Relaxed structures: Cs3Sb2Cl9

One point defect at a time was put into Cs3Sb2Cl9: Sb vacancy; Cs vacancy (site 2 of 2); O interstitial. The perfect cell has 28 atoms. Its lattice was held, and the atoms relaxed.

Cs3Sb2Cl9 (P321), relaxed in PBE (VASP):
{"group": "P321", "cell": {"a": 7.823, "c": 9.493}, "sites": [["Cl", "3e", 0, 0.5125, 0], ["Cl", "6g", 0.1716, 0.3572, 0.3294], ["Cs", "1a", 0, 0, 0], ["Cs", "2d", "1/3", "2/3", 0.6664], ["Sb", "2d", "1/3", "2/3", 0.1807]]}

A neutral Sb vacancy in Cs3Sb2Cl9 (P321), 28-atom cell, spin-polarized, relaxed in PBE (VASP):
27
Lattice="7.8228 0 0 -3.9114 6.7747 0 0 0 18.9866" pbc="T T T"
Sb 3.971 2.271 1.613
Cl 4.166 4.409 2.864
Cl 5.765 1.212 2.951
Cl 2.185 1.405 3.154
Cs 0.232 4.744 3.848
Cl 2.503 5.64 6.122
Cs 3.984 2.597 6.195
Cl -0.369 2.589 6.533
Cl -1.233 5.021 7.157
Cs 3.839 6.768 8.813
Cl 3.696 0.314 9.649
Cl 1.981 3.293 9.837
Cl 5.419 3.312 9.809
Sb 3.727 2.22 11.159
Cl 5.473 1.16 12.523
Cl 2.022 1.155 12.552
Cl 3.73 4.134 12.689
Cs -0.131 4.488 12.762
Cl 0.116 2.424 15.693
Cl -1.894 5.472 15.751
Cl 1.735 5.675 15.751
Cs 3.852 2.181 15.935
Sb -0.008 4.495 17.202
Cl 5.923 3.151 18.719
Cl 2 3.484 18.804
Cl -0.189 6.688 18.892
Cs -3.897 6.763 18.939

A neutral Cs vacancy (site 2 of 2) in Cs3Sb2Cl9 (P321), 28-atom cell, spin-polarized, relaxed in PBE (VASP):
{"group": "P321", "cell": {"a": 7.823, "c": 18.987}, "sites": [["Cl", "3e", 0, 0.4999, 0], ["Cl", "3f", 0, 0.4913, 0.5], ["Cl", "6g", 0.1735, 0.8156, 0.3345], ["Cl", "6g", 0.184, 0.3683, 0.8403], ["Cs", "1b", 0, 0, 0.5], ["Cs", "2d", "1/3", "2/3", 0.1595], ["Cs", "2d", "1/3", "2/3", 0.6699], ["Sb", "2d", "1/3", "2/3", 0.409], ["Sb", "2d", "1/3", "2/3", 0.9152]]}

A neutral O interstitial in Cs3Sb2Cl9 (P321), 28-atom cell, relaxed in PBE (VASP):
29
Lattice="7.8228 0 0 -3.9114 6.7747 0 0 0 18.9866" pbc="T T T"
Cl 5.966 3.196 0.024
Sb 3.774 2.25 1.706
Cl 1.773 1.38 2.939
Cl 6.447 1.114 3.089
Cs -0.047 4.73 3.134
O 4.743 1.054 3.179
Cl 3.969 4.29 3.172
Cs 3.859 2.276 6.268
Cl -0.019 2.555 6.252
Cl -1.828 5.708 6.341
Cl 1.805 5.686 6.41
Sb -0.044 4.581 7.746
Cl 5.773 3.369 9.33
Cl 1.858 3.34 9.433
Cs 7.774 0.046 9.455
Cl -0.066 6.744 9.592
Sb 3.866 2.317 11.163
Cl 3.866 4.472 12.492
Cl 2.091 1.307 12.647
Cl 5.722 1.351 12.58
Cs -0.048 4.566 12.638
Cs 3.868 2.291 15.771
Cl 0.063 2.421 15.833
Cl -1.986 5.428 15.824
Cl 1.636 5.691 15.784
Sb -0.077 4.514 17.25
Cs 7.793 0.001 18.664
Cl 3.666 0.015 18.939
Cl 2.029 3.638 18.86
